Relaxed structures: Pd5Ag2

The amount of Pb in Pd5Ag2 was varied, by putting it in place of one Ag atom in cells of 28 and 14 atoms. In each cell the atoms and the lattice relaxed.

Pd5Ag2 (C2/c), relaxed in HSE06:
{"group": "C2/c", "cell": {"a": 12.408, "b": 4.936, "c": 7.185, "beta": 91.54}, "sites": [["Ag", "8f", 0.0728, 0.3425, 0.6066], ["Pd", "4e", 0, 0.1516, 0.25], ["Pd", "8f", 0.1434, 0.1563, 0.9686], ["Pd", "8f", 0.2156, 0.337, 0.3173]]}

Pb substituting for Ag in Pd5Ag2 (C2/c), 12.5% Pb, relaxed in r2SCAN:
28
Lattice="6.2859 -2.4377 -0.0081 -0.3722 4.8156 7.2679 -0.3398 -4.8523 7.2941" pbc="T T T"
Pd 4.466 -1.609 0.258
Pd 6.194 -3.235 1.817
Pd 2.57 -1.615 2.33
Ag 5.199 -0.847 2.919
Pd 1.663 0.795 3.408
Pd 4.252 -3.262 3.876
Ag 0.679 -1.609 4.408
Pd 3.342 -0.845 4.957
Pd -0.271 0.79 5.468
Pd 2.405 -3.26 5.938
Pd 2.399 1.57 5.967
Ag 5.032 -4.013 6.465
Ag 5.06 0.784 6.493
Pd 1.481 -0.831 7.016
Pd 4.071 -1.632 7.528
Ag 0.495 1.568 8.05
Pb 0.58 -3.286 8.06
Pd 3.215 -4.056 8.606
Pd 3.165 0.802 8.574
Pd 5.841 -3.29 9.094
Pd 2.24 -1.607 9.622
Ag 4.887 -0.868 10.123
Pd 1.301 0.778 10.651
Pd 3.911 -3.262 11.187
Ag 0.338 -1.627 11.703
Pd 2.992 -0.87 12.217
Pd 5.652 -1.663 12.717
Pd 1.161 -0.879 14.299

Pb substituting for Ag in Pd5Ag2 (C2/c), 12.5% Pb, relaxed in PBEsol:
28
Lattice="6.2208 -2.4133 -0.0013 -0.3554 4.7809 7.1975 -0.3309 -4.8098 7.218" pbc="T T T"
Pd 4.41 -1.602 0.256
Pd 6.131 -3.206 1.807
Pd 2.547 -1.601 2.31
Ag 5.155 -0.83 2.889
Pd 1.65 0.783 3.38
Pd 4.217 -3.223 3.842
Ag 0.677 -1.6 4.368
Pd 3.317 -0.83 4.909
Pd 5.959 -1.632 5.413
Pd 2.391 -3.225 5.882
Pd 2.384 1.567 5.909
Ag 4.993 -3.983 6.408
Ag 5.02 0.782 6.435
Pd 1.479 -0.809 6.947
Pd 4.04 -1.617 7.457
Pb 0.567 -3.244 7.98
Ag 0.502 1.567 7.97
Pd 3.189 -4.022 8.519
Pd 3.144 0.798 8.495
Pd 5.788 -3.237 9.013
Pd 2.232 -1.591 9.528
Ag 4.851 -0.844 10.031
Pd 1.304 0.775 10.548
Pd 3.883 -3.223 11.077
Ag 0.347 -1.615 11.581
Pd 2.976 -0.85 12.098
Pd 5.612 -1.647 12.589
Pd 1.162 -0.858 14.154

Pb substituting for Ag in Pd5Ag2 (C2/c), 12.5% Pb, relaxed in HSE06:
28
Lattice="6.3146 -2.438 -0.0282 -0.4037 4.7993 7.2939 -0.3651 -4.854 7.3323" pbc="T T T"
Pd 4.51 -1.583 0.255
Pd -0.093 -0.797 1.826
Pd 2.574 -1.609 2.332
Ag 5.208 -0.866 2.915
Pd 1.657 0.809 3.4
Pd 4.25 -3.278 3.882
Ag 0.667 -1.597 4.419
Pd 3.335 -0.861 4.964
Pd -0.291 0.797 5.488
Pd 2.387 -3.279 5.966
Pd 2.383 1.547 5.988
Ag 5.029 -3.999 6.477
Ag 5.056 0.785 6.498
Pd 1.454 -0.871 7.04
Pd 4.056 -1.625 7.548
Pb 0.573 -3.311 8.093
Ag 0.464 1.534 8.083
Pd 3.192 -4.043 8.633
Pd 3.148 0.803 8.589
Pd -0.476 -0.907 9.134
Pd 2.205 -1.611 9.653
Ag 4.868 -0.902 10.148
Pd 1.265 0.773 10.687
Pd 3.889 -3.286 11.228
Ag 0.299 -1.62 11.759
Pd 2.963 -0.898 12.258
Pd 5.632 -1.656 12.771
Pd 1.121 -0.907 14.364

Pb substituting for Ag in Pd5Ag2 (C2/c), 25% Pb, relaxed in r2SCAN:
14
Lattice="0.0331 -4.8235 0.0261 6.3067 2.3693 -0.0517 -0.3864 -0.0367 7.3335" pbc="T T T"
Pd 4.505 -1.598 0.262
Pb 0.95 -3.287 0.787
Pd 3.565 0.801 1.294
Pd 6.201 1.514 1.789
Pd 2.599 -1.591 2.358
Ag 5.23 -0.894 2.911
Pd 1.675 -4.027 3.426
Pd 4.25 1.534 3.887
Ag 0.675 -1.599 4.446
Pd 3.35 -0.888 4.968
Pd 6.037 -1.649 5.473
Pd 2.426 -3.291 5.989
Ag 5.024 0.801 6.475
Pd 1.495 -0.895 7.041

Pb substituting for Ag in Pd5Ag2 (C2/c), 25% Pb, relaxed in PBEsol:
14
Lattice="0.0283 -4.7857 0.0215 6.2503 2.3566 -0.0396 -0.3719 -0.03 7.2563" pbc="T T T"
Pd 4.448 -1.591 0.259
Pb 0.925 -3.248 0.779
Pd 3.533 0.795 1.287
Pd 6.145 1.522 1.787
Pd 2.579 -1.576 2.337
Ag 5.189 -0.872 2.881
Pd 1.667 -3.998 3.396
Pd 4.221 1.535 3.855
Ag 0.674 -1.592 4.399
Pd 3.327 -0.87 4.918
Pd 5.987 -1.635 5.416
Pd 2.415 -3.253 5.927
Ag 4.996 0.797 6.421
Pd 1.49 -0.871 6.966

Pb substituting for Ag in Pd5Ag2 (C2/c), 25% Pb, relaxed in HSE06:
14
Lattice="0.0401 -4.8201 0.0318 6.3156 2.3585 -0.0724 -0.4077 -0.0447 7.3624" pbc="T T T"
Pd 4.544 -1.585 0.262
Pb 0.972 -3.305 0.79
Pd 3.557 0.808 1.285
Pd 6.212 1.479 1.761
Pd 2.592 -1.592 2.355
Ag 5.231 -0.919 2.909
Pd 1.661 -4.012 3.42
Pd 4.243 1.511 3.89
Ag 0.666 -1.585 4.461
Pd 3.34 -0.907 4.978
Pd 6.039 -1.645 5.495
Pd 2.41 -3.309 6.017
Ag 5.01 0.796 6.483
Pd 1.474 -0.922 7.073
